Magnetic moments of Gd3YO6 (R-3)

The starting structure is Materials Project mp-752434.

Method
VASP relaxed the atoms and the lattice in PBE+U, with PBE PAW potentials (O, Y_sv, Gd), a 520 eV cutoff, Gaussian smearing of 0.05 eV, U = 6 eV on Gd f and 3×3×3 k-points along the computed cell's own vectors. The spins are collinear and spin–orbit coupling is left out, so no moment has an orbital part. An atom's moment is the part within a sphere round it, so the atoms' moments needn't add up to the cell's. In a test, a search of spin orders like the one below ended with antiparallel spins for three in four known antiferromagnets, and with parallel ones for seven in eight ferromagnets.

Computing times, on virtual CPUs of a shared Intel Xeon server
Method | k-points | Work | Runs | Total CPU time
PBE+U (VASP) | 3×3×3 | 1 cell of 20 atoms, relaxed | 5 | 10 h
A total includes any relaxation, mostly from another method's geometry, and further runs for band edges, spin states, other properties or references, whose cells and meshes can differ.

The PBE+U formation energy is against the pure elements, each relaxed by the same method. It includes the fitted corrections of Wang et al. (2021) that the Materials Project uses: −0.687 eV for each O. In a test on known compounds, such values lay typically 0.05 eV per atom from measured enthalpies, and over 0.18 in one case of ten. It doesn't show whether the crystal is stable against other compounds.

Structure
The crystal is trigonal (R-3). Its 20-atom cell in fractional coordinates:
a, b, c = 6.83, 6.83, 6.83 Å; α, β, γ = 91.65°, 91.65°, 91.65°
O 0.9071 0.3128 0.069
O 0.931 0.0929 0.6872
O 0.8142 0.5998 0.4686
O 0.6872 0.931 0.0929
O 0.5998 0.4686 0.8142
O 0.5314 0.1858 0.4002
O 0.4686 0.8142 0.5998
O 0.4002 0.5314 0.1858
O 0.3128 0.069 0.9071
O 0.1858 0.4002 0.5314
O 0.069 0.9071 0.3128
O 0.0929 0.6872 0.931
Y 0 0 0
Y 0.5 0.5 0.5
Gd 0.9364 0.4438 0.7482
Gd 0.7482 0.9364 0.4438
Gd 0.5562 0.2518 0.0636
Gd 0.4438 0.7482 0.9364
Gd 0.2518 0.0636 0.5562
Gd 0.0636 0.5562 0.2518

Spin moments in μB, in the same order of atoms:
PBE+U: 0.00 −0.01 −0.01 0.00 −0.01 −0.01 0.01 0.01 0.00 0.01 0.01 0.00 0.00 0.00 6.84 6.84 6.84 −6.84 −6.84 −6.84

Results
Property | Method and value
Net spin moment of the 20-atom cell | PBE+U gives 0.00 μB
Formation energy | PBE+U gives −3.898 eV/atom
Volume | PBE+U gives 15.91 Å³ per atom

In PBE+U the state given has antiparallel spins that cancel, and a gap at the computed k-points. Its spins started with sizes of 7 μB on Gd. The crystal was first relaxed from a start with parallel spins, and two other patterns of signs were then tried at that geometry. The lower lay 1 meV per atom of Gd below the first state, so it was relaxed in its turn and is the one given. The first had parallel spins, with a net moment of 42.00 μB for this cell. So small a difference leaves the true order open. The relaxation kept the symmetry of the atoms and their starting spins. Any distortions of under 0.02 Å were then averaged out.